Cubic PdAu7 from first principles

This crystal was derived from Cu (Fm-3m) by replacing Cu by Co, then replacing Co by Au, then replacing 12.5% of the Au by Pd in an ordered pattern.

Method
VASP relaxed the cell in PBEsol, with PBE PAW potentials (Pd, Au), a 450 eV cutoff, Gaussian smearing of 0.1 eV. A copy was also relaxed with the machine-learned potential SevenNet-l3i5.

Computing times, on virtual CPUs of a shared server
Method | k-points | One run
PBEsol (VASP) | 7×7×7 | 58 s on 1 CPU
SevenNet-l3i5 | n/a | under 1 s on 1 CPU
One run is the wall time to compute the 8-atom cell from scratch, at fixed geometry with those k-points, plus any analysis of its bands, orbitals and charges, which differs between methods.

The density of states is a broadened average over interpolated bands, and can be 20% or more from the value at the Fermi level itself. PBEsol: This metal's shear constants change too much with the k-mesh or smearing to give.

Structure
{"space_group": "Fm-3m (No. 225)", "abc_angstrom": [8.104, 8.104, 8.104], "angles": [90, 90, 90], "sites": [["Pd", "4a", 0, 0, 0], ["Au", "24d", 0, 0.25, 0.25], ["Au", "4b", 0, 0, 0.5]]}

Stability
At 0 K, PBEsol finds no imaginary vibration at the zone centre. Its PBEsol energy of mixing from Au and Pd in the Fm-3m structure is −45 meV/atom.

Properties
Formation energy (eV/atom): PBEsol gives −0.042, SevenNet-l3i5 gives −0.041
Volume per atom (Å³): PBEsol gives 16.64, SevenNet-l3i5 gives 17.76
Bulk modulus (GPa): PBEsol gives 180, SevenNet-l3i5 gives 151
Density of states within 0.4 eV of E_F (states/eV per atom): PBEsol gives 0.29

It has no band gap in PBEsol.